Relaxed structures: Ga3Al2N5

In Ga3Al2N5, every N atom was replaced by P, As or Sb. Each began in the structure of Ga3Al2N5, and the atoms and the lattice relaxed within its symmetry.

Ga3Al2N5 (Imm2), relaxed in PBEsol (VASP):
{"group": "Imm2", "cell": {"a": 3.148, "b": 15.74, "c": 4.44}, "sites": [["Al", "4d", 0, 0.4007, 0.0004], ["Ga", "2a", 0, 0, 0.0002], ["Ga", "4d", 0, 0.1996, 0.9997], ["N", "2b", 0, 0.5, 0.7594], ["N", "4d", 0, 0.0999, 0.7389], ["N", "4d", 0, 0.3025, 0.7562]]}

Ga3Al2P5 (Imm2), relaxed in PBEsol (VASP):
{"group": "Imm2", "cell": {"a": 3.858, "b": 19.279, "c": 5.447}, "sites": [["Al", "4d", 0, 0.1002, 0.0002], ["Ga", "2b", 0, 0.5, 0.0001], ["Ga", "4d", 0, 0.2999, 0.9999], ["P", "2a", 0, 0, 0.7497], ["P", "4d", 0, 0.2003, 0.7493], ["P", "4d", 0, 0.4, 0.7507]]}

Ga3Al2As5 (Imm2), relaxed in PBEsol (VASP):
{"group": "Imm2", "cell": {"a": 4.016, "b": 20.057, "c": 5.664}, "sites": [["Al", "4d", 0, 0.1001, 0.0004], ["As", "2a", 0, 0, 0.7501], ["As", "4d", 0, 0.2002, 0.7495], ["As", "4d", 0, 0.4, 0.7502], ["Ga", "2b", 0, 0.5, 0.0002], ["Ga", "4d", 0, 0.2999, 0.9998]]}

Ga3Al2Sb5 (Imm2), relaxed in PBEsol (VASP):
{"group": "Imm2", "cell": {"a": 4.346, "b": 21.699, "c": 6.128}, "sites": [["Al", "4d", 0, 0.1004, 0.0003], ["Ga", "2b", 0, 0.5, 0.0004], ["Ga", "4d", 0, 0.2999, 0.9999], ["Sb", "2a", 0, 0, 0.7486], ["Sb", "4d", 0, 0.2008, 0.7482], ["Sb", "4d", 0, 0.4, 0.7521]]}
